Relaxed structures: BaSrZr2O6

Films of BaSrZr2O6 with (100) faces were cut to different thicknesses. Each has the bulk's composition, and bare surfaces. The in-plane lattice was held at the bulk's, and all atoms relaxed.

The (100) surface of BaSrZr2O6 (I-42m), 5.8 Å film, relaxed in PBEsol (VASP):
20
Lattice="8.377 0 0 0 5.8143 0 0 0 18.2664" pbc="T T F"
O 6.163 1.477 6.771
O 2.214 4.338 6.771
Ba 0 2.907 7.146
Sr 4.188 2.907 7.377
O 0 0 8.246
Zr 6.26 0.177 8.181
O 2.131 1.886 8.23
O 6.246 3.929 8.23
Zr 2.117 5.637 8.181
O 4.188 0 8.41
O 0 2.907 9.856
O 6.319 1.022 10.036
O 4.188 2.907 10.02
O 2.058 4.793 10.036
Zr 2.071 2.73 10.086
Zr 6.306 3.084 10.086
Sr 0 0 10.889
Ba 4.188 0 11.12
O 1.974 1.43 11.495
O 6.403 4.384 11.495

The (100) surface of BaSrZr2O6 (I-42m), 8.7 Å film, relaxed in PBEsol (VASP):
30
Lattice="8.377 0 0 0 5.8143 0 0 0 21.1735" pbc="T T F"
O 6.173 1.786 6.701
O 2.204 4.028 6.701
Ba 0 2.907 7.553
O 0 0 7.668
Sr 4.188 2.907 7.688
O 4.188 0 7.795
Zr 6.275 0.189 7.771
Zr 2.102 5.625 7.771
O 2.137 1.781 8.798
O 6.24 4.034 8.798
O 6.377 1.122 9.509
O 2 4.692 9.509
Sr 0 0 10.587
Ba 4.188 0 10.587
O 0 2.907 10.587
Zr 2.079 2.907 10.587
O 4.188 2.907 10.587
Zr 6.298 2.907 10.587
O 2 1.122 11.664
O 6.377 4.692 11.664
O 6.24 1.781 12.375
O 2.137 4.034 12.375
O 4.188 0 13.379
Zr 2.102 0.189 13.403
Zr 6.275 5.625 13.403
O 0 0 13.505
Sr 4.188 2.907 13.486
Ba 0 2.907 13.62
O 2.204 1.786 14.472
O 6.173 4.028 14.472

The (100) surface of BaSrZr2O6 (I-42m), 11.6 Å film, relaxed in PBEsol (VASP):
40
Lattice="8.377 0 0 0 5.8143 0 0 0 24.0806" pbc="T T F"
O 6.165 1.788 6.699
O 2.212 4.026 6.699
Ba 0 2.907 7.507
O 0 0 7.653
Sr 4.188 2.907 7.666
O 4.188 0 7.834
Zr 6.278 0.208 7.795
Zr 2.099 5.607 7.795
O 2.128 1.78 8.771
O 6.249 4.034 8.771
O 6.391 1.127 9.53
O 1.986 4.688 9.53
Zr 2.083 2.832 10.544
Zr 6.294 2.982 10.544
O 0 2.907 10.582
O 4.188 2.907 10.554
Sr 0 0 10.667
Ba 4.188 0 10.651
O 2.012 1.177 11.775
O 6.365 4.637 11.775
O 6.201 1.73 12.306
O 2.176 4.084 12.306
Ba 0 2.907 13.43
Sr 4.188 2.907 13.414
O 0 0 13.527
O 4.188 0 13.499
Zr 6.271 0.075 13.537
Zr 2.106 5.739 13.537
O 2.202 1.78 14.551
O 6.175 4.034 14.551
O 6.316 1.127 15.31
O 2.061 4.687 15.31
O 0 2.907 16.246
Zr 2.089 2.7 16.285
Zr 6.288 3.115 16.285
Sr 0 0 16.414
O 4.188 2.907 16.428
Ba 4.188 0 16.573
O 1.976 1.119 17.382
O 6.401 4.695 17.382
